Relaxed structures: BaSi2

Films of BaSi2 with (10-11) faces were cut to different thicknesses. Each has the bulk's composition, and bare surfaces. The in-plane lattice was held at the bulk's, and all atoms relaxed.

The (10-11) surface of BaSi2 (P6/mmm), 8.7 Å film, relaxed in r2SCAN:
9
Lattice="4.1181 0 0 -2.0591 6.236 0 0 0 19.7437" pbc="T T F"
Si 0 4.831 6.516
Ba 2.059 2.03 6.795
Si 2.059 5.526 7.524
Si 0 0.843 9.301
Ba 0 4.176 9.872
Si 2.059 1.273 10.443
Si 2.059 2.825 12.22
Ba 0 0.085 12.949
Si 0 3.52 13.228

The (10-11) surface of BaSi2 (P6/mmm), 8.7 Å film, relaxed in PBEsol:
9
Lattice="4.0911 0 0 -2.0455 6.1237 0 0 0 19.7437" pbc="T T F"
Si 0 4.654 6.553
Ba 2.046 1.934 6.865
Si 2.046 5.386 7.532
Si 0 0.781 9.332
Ba 0 4.1 9.872
Si 2.046 1.296 10.412
Si 2.046 2.815 12.212
Ba 0 0.143 12.879
Si 0 3.547 13.191

The (10-11) surface of BaSi2 (P6/mmm), 8.7 Å film, relaxed in r2SCAN+SOC:
9
Lattice="4.1184 0 0 -2.0592 6.2348 0 0 0 19.7437" pbc="T T F"
Si 0 4.829 6.516
Ba 2.059 2.029 6.795
Si 2.059 5.524 7.525
Si 0 0.842 9.301
Ba 0 4.175 9.872
Si 2.059 1.273 10.442
Si 2.059 2.826 12.219
Ba 0 0.086 12.949
Si 0 3.52 13.228

The (10-11) surface of BaSi2 (P6/mmm), 11.6 Å film, relaxed in r2SCAN:
12
Lattice="4.1181 0 0 -2.0591 6.236 0 0 0 22.6339" pbc="T T F"
Si 0 4.945 6.497
Ba 2.059 2.153 6.739
Si 2.059 5.614 7.527
Si 0 1.024 9.218
Ba 0 4.233 9.855
Si 2.059 1.223 10.488
Si 2.059 2.98 12.146
Ba 2.059 6.207 12.779
Si 0 3.179 13.416
Si 0 4.825 15.107
Ba 2.059 2.05 15.895
Si 2.059 5.494 16.137

The (10-11) surface of BaSi2 (P6/mmm), 11.6 Å film, relaxed in PBEsol:
12
Lattice="4.0911 0 0 -2.0455 6.1237 0 0 0 22.6339" pbc="T T F"
Si 0 4.699 6.547
Ba 2.046 2.003 6.842
Si 2.046 5.417 7.55
Si 0 0.912 9.264
Ba 0 4.116 9.892
Si 2.046 1.215 10.472
Si 2.046 2.913 12.162
Ba 0 0.011 12.742
Si 0 3.215 13.37
Si 0 4.834 15.084
Ba 2.046 2.125 15.791
Si 2.046 5.552 16.087

The (10-11) surface of BaSi2 (P6/mmm), 11.6 Å film, relaxed in r2SCAN+SOC:
12
Lattice="4.1184 0 0 -2.0592 6.2348 0 0 0 22.6339" pbc="T T F"
Si 0 4.943 6.497
Ba 2.059 2.152 6.739
Si 2.059 5.613 7.527
Si 0 1.024 9.218
Ba 0 4.231 9.855
Si 2.059 1.222 10.488
Si 2.059 2.98 12.145
Ba 2.059 6.206 12.779
Si 0 3.179 13.416
Si 0 4.825 15.107
Ba 2.059 2.051 15.895
Si 2.059 5.494 16.137

The (10-11) surface of BaSi2 (P6/mmm), 14.5 Å film, relaxed in r2SCAN:
15
Lattice="4.1181 0 0 -2.0591 6.236 0 0 0 25.524" pbc="T T F"
Si 0 4.992 6.465
Ba 2.059 2.216 6.731
Si 2.059 5.693 7.481
Si 0 1.078 9.203
Ba 0 4.307 9.833
Si 2.059 1.31 10.474
Si 2.059 3.097 12.103
Ba 0 0.027 12.762
Si 0 3.194 13.421
Si 0 4.98 15.05
Ba 2.059 1.983 15.691
Si 2.059 5.213 16.321
Si 0 0.598 18.043
Ba 0 4.075 18.793
Si 2.059 1.299 19.059

The (10-11) surface of BaSi2 (P6/mmm), 14.5 Å film, relaxed in PBEsol:
15
Lattice="4.0911 0 0 -2.0455 6.1237 0 0 0 25.524" pbc="T T F"
Si 0 4.722 6.548
Ba 2.046 2.038 6.849
Si 2.046 5.466 7.532
Si 0 0.949 9.264
Ba 0 4.16 9.891
Si 2.046 1.258 10.484
Si 2.046 2.997 12.132
Ba 0 0.027 12.762
Si 0 3.18 13.392
Si 0 4.919 15.04
Ba 2.046 2.018 15.633
Si 2.046 5.229 16.26
Si 0 0.712 17.992
Ba 0 4.139 18.675
Si 2.046 1.456 18.976

The (10-11) surface of BaSi2 (P6/mmm), 14.5 Å film, relaxed in r2SCAN+SOC:
15
Lattice="4.1184 0 0 -2.0592 6.2348 0 0 0 25.524" pbc="T T F"
Si 0 4.989 6.465
Ba 2.059 2.214 6.731
Si 2.059 5.691 7.479
Si 0 1.075 9.204
Ba 0 4.306 9.833
Si 2.059 1.311 10.472
Si 2.059 3.097 12.102
Ba 0 0.027 12.762
Si 0 3.193 13.422
Si 0 4.979 15.052
Ba 2.059 1.984 15.691
Si 2.059 5.215 16.32
Si 0 0.598 18.045
Ba 0 4.075 18.793
Si 2.059 1.301 19.059

The (10-11) surface of BaSi2 (P6/mmm), 17.3 Å film, relaxed in r2SCAN:
18
Lattice="4.1181 0 0 -2.0591 6.236 0 0 0 28.4142" pbc="T T F"
Si 0 5.056 6.442
Ba 2.059 2.287 6.706
Si 2.059 5.772 7.446
Si 0 1.147 9.177
Ba 0 4.382 9.812
Si 2.059 1.393 10.437
Si 2.059 3.168 12.081
Ba 0 0.109 12.733
Si 0 3.277 13.407
Si 0 5.102 15.007
Ba 2.059 2.033 15.681
Si 2.059 5.211 16.333
Si 0 0.75 17.977
Ba 0 3.997 18.602
Si 2.059 0.996 19.237
Si 2.059 2.606 20.968
Ba 2.059 6.091 21.708
Si 0 3.323 21.972

The (10-11) surface of BaSi2 (P6/mmm), 17.3 Å film, relaxed in PBEsol:
18
Lattice="4.0911 0 0 -2.0455 6.1237 0 0 0 28.4142" pbc="T T F"
Si 0 4.758 6.554
Ba 2.046 2.081 6.843
Si 2.046 5.519 7.525
Si 0 0.994 9.259
Ba 0 4.206 9.894
Si 2.046 1.306 10.476
Si 2.046 3.035 12.135
Ba 0 0.076 12.759
Si 0 3.218 13.407
Si 0 5.01 15.007
Ba 2.046 2.028 15.655
Si 2.046 5.193 16.279
Si 0 0.798 17.939
Ba 0 4.022 18.52
Si 2.046 1.11 19.155
Si 2.046 2.709 20.889
Ba 0 0.023 21.572
Si 0 3.47 21.86

The (10-11) surface of BaSi2 (P6/mmm), 17.3 Å film, relaxed in r2SCAN+SOC:
18
Lattice="4.1184 0 0 -2.0592 6.2348 0 0 0 28.4142" pbc="T T F"
Si 0 5.055 6.442
Ba 2.059 2.287 6.707
Si 2.059 5.771 7.447
Si 0 1.146 9.178
Ba 0 4.38 9.812
Si 2.059 1.392 10.438
Si 2.059 3.167 12.081
Ba 0 0.109 12.734
Si 0 3.276 13.407
Si 0 5.101 15.007
Ba 2.059 2.033 15.681
Si 2.059 5.21 16.333
Si 0 0.75 17.976
Ba 0 3.997 18.602
Si 2.059 0.996 19.236
Si 2.059 2.606 20.968
Ba 2.059 6.09 21.707
Si 0 3.322 21.972
